Relaxed structures: Cs4HBr3

One point defect at a time was put into Cs4HBr3: Br vacancy (site 1 of 2); H interstitial. The perfect cell has 32 atoms. Its lattice was held, and the atoms relaxed.

Cs4HBr3 (Cmmm), relaxed in r2SCAN:
{"group": "Cmmm", "cell": {"a": 10.136, "b": 14.306, "c": 5.059}, "sites": [["Br", "2d", 0, 0, 0.5], ["Br", "4e", 0.25, 0.25, 0], ["Cs", "4g", 0.2339, 0.5, 0], ["Cs", "4j", 0, 0.2604, 0.5], ["H", "2c", 0, 0.5, 0.5]]}

Cs4HBr3 (Cmmm), relaxed in PBEsol:
{"group": "Cmmm", "cell": {"a": 9.966, "b": 14.056, "c": 4.972}, "sites": [["Br", "2d", 0, 0, 0.5], ["Br", "4e", 0.25, 0.25, 0], ["Cs", "4g", 0.2342, 0.5, 0], ["Cs", "4j", 0, 0.2607, 0.5], ["H", "2c", 0, 0.5, 0.5]]}

A neutral Br vacancy (site 1 of 2) in Cs4HBr3 (Cmmm), 32-atom cell, spin-polarized, relaxed in r2SCAN:
{"group": "Immm", "cell": {"a": 10.136, "b": 14.306, "c": 20.234}, "sites": [["Br", "2a", 0, 0, 0], ["Br", "4i", 0, 0, 0.2497], ["Br", "16o", 0.2495, 0.2497, 0.1252], ["Cs", "4g", 0, 0.262, 0], ["Cs", "4h", 0, 0.2661, 0.5], ["Cs", "8l", 0, 0.2594, 0.2504], ["Cs", "8m", 0.2299, 0.5, 0.1272], ["Cs", "8m", 0.2349, 0.5, 0.375], ["H", "2b", 0, 0.5, 0.5], ["H", "2d", 0, 0.5, 0], ["H", "4j", 0, 0.5, 0.2501]]}

A neutral Br vacancy (site 1 of 2) in Cs4HBr3 (Cmmm), 32-atom cell, spin-polarized, relaxed in PBEsol:
{"group": "Immm", "cell": {"a": 9.966, "b": 14.056, "c": 19.889}, "sites": [["Br", "2c", 0, 0, 0.5], ["Br", "4i", 0, 0, 0.2496], ["Br", "16o", 0.25, 0.2499, 0.375], ["Cs", "4g", 0, 0.2678, 0], ["Cs", "4h", 0, 0.2626, 0.5], ["Cs", "8l", 0, 0.2594, 0.2496], ["Cs", "8m", 0.2284, 0.5, 0.3723], ["Cs", "8m", 0.2356, 0.5, 0.1251], ["H", "2b", 0, 0.5, 0.5], ["H", "2d", 0, 0.5, 0], ["H", "4j", 0, 0.5, 0.2502]]}

A neutral H interstitial in Cs4HBr3 (Cmmm), 32-atom cell, spin-polarized, relaxed in r2SCAN:
33
Lattice="-10.1358 0 0 5.0679 -7.1531 10.1172 5.0679 7.1531 10.1172" pbc="T T T"
Br 0.003 0 2.134
H -5.067 0 2.221
Cs -7.512 0 4.57
Cs -2.608 0 4.573
Br 0.013 0 7.104
Cs -0.001 -3.768 7.336
Cs -0.001 3.768 7.336
Cs -5.071 -3.549 7.402
Cs -5.071 3.549 7.402
Cs -2.243 0 9.81
Cs 2.258 0 9.835
Br -2.489 -3.55 9.92
Br 2.485 -3.551 9.921
Br -2.489 3.55 9.92
Br 2.485 3.551 9.921
H 5.084 0 10.428
H 5.078 0 11.204
Cs 5.066 -3.245 12.417
Cs 5.066 3.245 12.417
Cs -0.002 -3.763 12.485
Cs -0.002 3.763 12.485
Br -0.007 0 12.604
H 5.055 0 13.084
Br -2.546 -3.58 14.958
Br 2.542 -3.581 14.96
Br -2.546 3.58 14.958
Br 2.542 3.581 14.96
Cs 2.702 0 15.117
Cs 7.42 0 15.114
Br -0.006 0 17.595
H 5.066 0 17.59
Cs 2.757 0 20.011
Cs 7.376 0 20.016

A neutral H interstitial in Cs4HBr3 (Cmmm), 32-atom cell, spin-polarized, relaxed in PBEsol:
33
Lattice="-9.9665 0 0 4.9832 -7.0281 9.9445 4.9832 7.0281 9.9445" pbc="T T T"
Br -0.001 0 2.078
H -4.985 0 2.168
Cs -7.395 0 4.46
Cs -2.546 0 4.481
Br 0.038 0 6.982
Cs 0.001 -3.702 7.206
Cs 0.001 3.702 7.206
Cs -4.989 -3.492 7.263
Cs -4.989 3.492 7.263
Cs -2.216 0 9.604
Br -2.455 -3.489 9.739
Br 2.45 -3.491 9.743
Cs 2.276 0 9.66
Br -2.455 3.489 9.739
Br 2.45 3.491 9.743
H 5.034 0 10.395
H 5.004 0 11.207
Cs 4.979 -3.164 12.195
Cs 4.979 3.164 12.195
Cs -0.003 -3.697 12.256
Cs -0.003 3.697 12.256
Br -0.011 0 12.356
H 4.938 0 12.893
Br -2.505 -3.518 14.69
Br 2.499 -3.521 14.696
Br -2.505 3.518 14.69
Br 2.499 3.521 14.696
Cs 7.292 0 14.847
Cs 2.634 0 14.859
Br -0.021 0 17.289
H 4.973 0 17.276
Cs 2.705 0 19.657
Cs 7.243 0 19.669

A neutral H interstitial in Cs4HBr3 (Cmmm), 32-atom cell, spin-polarized, relaxed in HSE06:
33
Lattice="-10.1795 0 0 5.0897 -7.1794 10.162 5.0897 7.1794 10.162" pbc="T T T"
H -5.09 0 2.232
Br 0.002 0 2.16
Cs -7.561 0 4.603
Cs -2.607 0 4.605
Br 0.005 0 7.156
Cs 0.001 -3.786 7.372
Cs -5.091 -3.58 7.435
Cs -5.091 3.58 7.435
Cs 0.001 3.786 7.372
Cs -2.265 0 9.827
Cs 2.272 0 9.844
Br -2.503 -3.56 9.966
Br 2.503 -3.56 9.967
Br -2.503 3.56 9.966
Br 2.503 3.56 9.967
H 5.1 0 10.491
H 5.095 0 11.264
Cs -0.001 -3.769 12.537
Cs 5.089 -3.271 12.487
Cs 5.089 3.271 12.487
Cs -0.001 3.769 12.537
Br -0.006 0 12.601
H 5.079 0 13.185
Br -2.551 -3.596 15.03
Br 2.551 -3.596 15.03
Br -2.551 3.596 15.03
Br 2.551 3.596 15.03
Cs 2.706 0 15.15
Cs 7.461 0 15.147
Br -0.006 0 17.655
H 5.088 0 17.681
Cs 2.752 0 20.1
Cs 7.424 0 20.105
